Tetragonal NbW2Pt3 from first principles

This crystal was built from NbW2Ir3 (P4/mmm) by replacing Ir by Pt.

The DFT code relaxed the cell in r2SCAN, with the DFT code's soft PAW datasets, plane waves to 500 eV, Gaussian smearing of 0.1 eV. A copy was also relaxed with PBEsol.

Computing times, on virtual CPUs of a shared AMD EPYC server
Method | k-points | One run
r2SCAN | 13×13×3 | 35 s on 1 CPU
PBEsol | 13×13×3 | 23 s on 1 CPU
r2SCAN+SOC | 13×13×3 | 78 s on 1 CPU
HSE06 | 11×11×3 | 44 s on 4 CPUs
One run is the wall time to compute the 6-atom cell from scratch, at fixed geometry with those k-points, plus any analysis of its bands, orbitals and charges, which differs between methods.

The plasma energy is the unscreened one, from the bands' slopes on the Fermi surface, which was sampled on a fine grid of its own, and not on the k-mesh. It is not the plasmon's energy, which is shifted by transitions between bands. Among metals that have been measured, Drude fits to optical data mostly come within 10% of such values for simple and noble metals. They are up to about 40% lower for transition metals and their compounds, and lower still for strongly correlated ones. The mean over directions is a root mean square. Spin-orbit coupling can matter with Pt and W: in tests on metals with 5d elements, it lowered the plasma energy by 5% typically and 17% at most. The resistivity is only the part that phonons cause in a perfect, ordered crystal, by the Boltzmann equation with harmonic phonons and no thermal expansion. In tests, half of 74 compounds measured 1.1 to 2 times r2SCAN's value, or 1.2 to 2.1 times PBEsol's, in part from their defects. A quarter measured more, carbides often several times as much, and a few about a third less than was computed. Spin-orbit coupling is left out, and can matter with Pt or W: in tests with Ta, W, Re, Ir and Pt, leaving it out put the resistivity 4 to 36% low. The mean over directions is the inverse of the mean conductivity, and is near a polycrystal's value.

The crystal is tetragonal (P4/mmm). Its primitive cell in POSCAR format:
NbW2Pt3
1.0
2.7436 0 0
0 2.7436 0
0 0 12.3999
Nb W Pt
1 2 3
Direct
0 0 0
0 0 0.3344
0 0 0.6656
0.5 0.5 0.5
0.5 0.5 0.1719
0.5 0.5 0.8281

Property | Method and value
Formation energy (eV/atom) | r2SCAN gives −0.347, PBEsol gives −0.364
Volume per atom (Å³) | r2SCAN gives 15.56, PBEsol gives 15.33
Resistivity from phonons at 300 K (mean over directions), in μΩ cm | r2SCAN gives 21.3, PBEsol gives 17.8
Drude plasma energy (mean over directions), in eV | r2SCAN gives 6.03, PBEsol gives 6.07

It has no band gap in r2SCAN, and the states at the Fermi level are mainly W d and Pt d. It has none in HSE06 either.

At 0 K, r2SCAN finds no imaginary vibration in a supercell of 300 atoms.